Computed properties of LuCuMgAs2 (P3m1)

This crystal was derived from LuCuZnAs2 (P3m1) by replacing Zn by Mg.

Method
Structure relaxed by r2SCAN in the program VASP. Also run on that structure: the hybrid HSEsol (VASP). Relaxed separately: PBEsol (VASP) and the machine-learned potential PET-MAD-S 1.6.

Computing times, on virtual CPUs of a shared Intel Xeon server
Method | k-points | One run
r2SCAN (VASP) | 11×11×6 | not given
r2SCAN (GPAW) | 11×11×6 | 2.7 min on 8 CPUs
PBEsol (VASP) | 11×11×6 | not given
r2SCAN+D3(BJ) (VASP) | 11×11×6 | not given
HSEsol (VASP) | 6×6×3 | not given
PET-MAD-S 1.6 | n/a | under 1 s on 1 CPU
One run is the wall time to compute the 5-atom cell from scratch, at fixed geometry with those k-points, plus any analysis of its bands, orbitals and charges, which differs between methods.

Properties
Band gap (eV): r2SCAN gives 0.52, HSEsol gives 0.83, PBEsol gives 0.19
Formation energy (eV/atom): r2SCAN gives −0.932, PBEsol gives −0.764, PET-MAD-S 1.6 gives −0.923
Volume per atom (Å³): r2SCAN gives 19.91, PBEsol gives 19.51, PET-MAD-S 1.6 gives 19.85
Bulk modulus (GPa): PET-MAD-S 1.6 gives 66
Harmonic-mean electron mass (m_e): r2SCAN gives 0.497
Harmonic-mean hole mass (m_e): r2SCAN gives 0.22
Highest TO phonon at Γ (cm⁻¹): PBEsol gives 319, PET-MAD-S 1.6 gives 309

In r2SCAN the gap is indirect; the valence edge is mainly As p and Cu d.

Stability
At 0 K, PBEsol finds no imaginary vibration at the zone centre.

Structure
The crystal is trigonal (P3m1). Its primitive cell in fractional coordinates:
a, b, c = 4.113, 4.113, 6.794 Å; α, β, γ = 90°, 90°, 120°
Cu 0.3333 0.6667 0.3516
Mg 0 0 0.6187
As 0.3333 0.6667 0.7667
As 0 0 0.2436
Lu 0.6667 0.3333 0.0194